Relaxed structures: MgVF6

The Mg and V atoms of MgVF6 were arranged in different patterns on the sites that they share. All patterns used one cell of 16 atoms with 4 of these sites, and the atoms and the lattice relaxed.

MgVF6 (I4/mmm), spin-polarized, relaxed in r2SCAN (VASP):
{"group": "I4/mmm", "cell": {"a": 5.385, "c": 7.612}, "sites": [["F", "4e", 0, 0, 0.2578], ["F", "8h", 0.2421, 0.2421, 0.5], ["Mg", "2a", 0, 0, 0], ["V", "2b", 0, 0, 0.5]]}

MgVF6 (started in I4/mmm), spin-polarized, relaxed in PBEsol (VASP) (doubtful: the result may have an error that comes from the set-up or the analysis):
{"group": "Fm-3m", "cell": {"a": 7.632}, "sites": [["F", "24e", 0, 0, 0.2587], ["Mg", "4a", 0, 0, 0], ["V", "4b", 0, 0, 0.5]]}

MgVF6 (P4/mmm), P4/mmm order with 67% unlike pairs, spin-polarized, relaxed in r2SCAN (VASP):
{"group": "P4/mmm", "cell": {"a": 5.433, "c": 3.779}, "sites": [["F", "1b", 0, 0, 0.5], ["F", "1d", 0.5, 0.5, 0.5], ["F", "4j", 0.2366, 0.2366, 0], ["Mg", "1c", 0.5, 0.5, 0], ["V", "1a", 0, 0, 0]]}

MgVF6 (P4/mmm), P4/mmm order with 67% unlike pairs, spin-polarized, relaxed in PBEsol (VASP) (doubtful: the result may have an error that comes from the set-up or the analysis):
{"group": "P4/mmm", "cell": {"a": 5.457, "c": 3.776}, "sites": [["F", "1b", 0, 0, 0.5], ["F", "1d", 0.5, 0.5, 0.5], ["F", "4j", 0.2353, 0.2353, 0], ["Mg", "1c", 0.5, 0.5, 0], ["V", "1a", 0, 0, 0]]}

MgVF6 (P4/mmm), P4/mmm order with 33% unlike pairs, spin-polarized, relaxed in r2SCAN (VASP):
{"group": "P4/mmm", "cell": {"a": 3.826, "c": 7.837}, "sites": [["F", "2e", 0, 0.5, 0.5], ["F", "2f", 0, 0.5, 0], ["F", "2h", 0.5, 0.5, 0.2759], ["Mg", "1c", 0.5, 0.5, 0], ["V", "1d", 0.5, 0.5, 0.5]]}

MgVF6 (P4/mmm), P4/mmm order with 33% unlike pairs, spin-polarized, relaxed in PBEsol (VASP):
{"group": "P4/mmm", "cell": {"a": 3.819, "c": 7.926}, "sites": [["F", "2e", 0, 0.5, 0.5], ["F", "2f", 0, 0.5, 0], ["F", "2h", 0.5, 0.5, 0.2778], ["Mg", "1c", 0.5, 0.5, 0], ["V", "1d", 0.5, 0.5, 0.5]]}
